Relaxed structures: HgZn3S3Te

A uniaxial stress strained HgZn3S3Te along [001]. Positive strain is tensile. The atoms and the rest of the lattice relaxed, so that the only stress is the imposed one.

HgZn3S3Te (Cm), -1.5% uniaxial strain along [001], relaxed in PBEsol:
{"group": "Cm", "cell": {"a": 14.924, "b": 3.979, "c": 6.787, "beta": 116.9}, "sites": [["Hg", "2a", 0.2257, 0, 0.5714], ["S", "2a", 0.0413, 0, 0.3684], ["S", "2a", 0.0744, 0.5, 0.9102], ["S", "2a", 0.3148, 0, 0.9927], ["Te", "2a", 0.3274, 0.5, 0.4893], ["Zn", "2a", 0.0208, 0, 0.6977], ["Zn", "2a", 0.2528, 0.5, 0.0688], ["Zn", "2a", 0.493, 0, 0.1514]]}

HgZn3S3Te (Cm), -0.75% uniaxial strain along [001], relaxed in PBEsol:
{"group": "Cm", "cell": {"a": 14.923, "b": 3.968, "c": 6.839, "beta": 117.05}, "sites": [["Hg", "2a", 0.2267, 0, 0.5744], ["S", "2a", 0.0417, 0, 0.3699], ["S", "2a", 0.0737, 0.5, 0.91], ["S", "2a", 0.3149, 0, 0.9922], ["Te", "2a", 0.3268, 0.5, 0.4861], ["Zn", "2a", 0.0203, 0, 0.6968], ["Zn", "2a", 0.2522, 0.5, 0.0679], ["Zn", "2a", 0.4937, 0, 0.1528]]}

HgZn3S3Te (Cm), +0.75% uniaxial strain along [001], relaxed in PBEsol:
{"group": "Cm", "cell": {"a": 14.918, "b": 3.946, "c": 6.942, "beta": 117.39}, "sites": [["Hg", "2a", 0.2286, 0, 0.5794], ["S", "2a", 0.0424, 0, 0.3724], ["S", "2a", 0.0727, 0.5, 0.9098], ["S", "2a", 0.3149, 0, 0.9908], ["Te", "2a", 0.3257, 0.5, 0.4804], ["Zn", "2a", 0.0196, 0, 0.6953], ["Zn", "2a", 0.2514, 0.5, 0.0666], ["Zn", "2a", 0.4948, 0, 0.1553]]}

HgZn3S3Te (Cm), +1.5% uniaxial strain along [001], relaxed in PBEsol:
{"group": "Cm", "cell": {"a": 14.913, "b": 3.937, "c": 6.994, "beta": 117.57}, "sites": [["Hg", "2a", 0.2297, 0, 0.5819], ["S", "2a", 0.0427, 0, 0.3736], ["S", "2a", 0.0721, 0.5, 0.9095], ["S", "2a", 0.3149, 0, 0.9903], ["Te", "2a", 0.3251, 0.5, 0.4776], ["Zn", "2a", 0.0192, 0, 0.6946], ["Zn", "2a", 0.251, 0.5, 0.0658], ["Zn", "2a", 0.4954, 0, 0.1567]]}

HgZn3S3Te (Cm), +1.5% uniaxial strain along [001], other dimensions held, relaxed in PBEsol:
{"group": "Cm", "cell": {"a": 14.968, "b": 3.956, "c": 6.994, "beta": 117.56}, "sites": [["Hg", "2a", 0.2299, 0, 0.5811], ["S", "2a", 0.0431, 0, 0.3738], ["S", "2a", 0.0721, 0.5, 0.9091], ["S", "2a", 0.3147, 0, 0.9907], ["Te", "2a", 0.3251, 0.5, 0.4782], ["Zn", "2a", 0.0191, 0, 0.6945], ["Zn", "2a", 0.2509, 0.5, 0.0656], ["Zn", "2a", 0.4951, 0, 0.157]]}
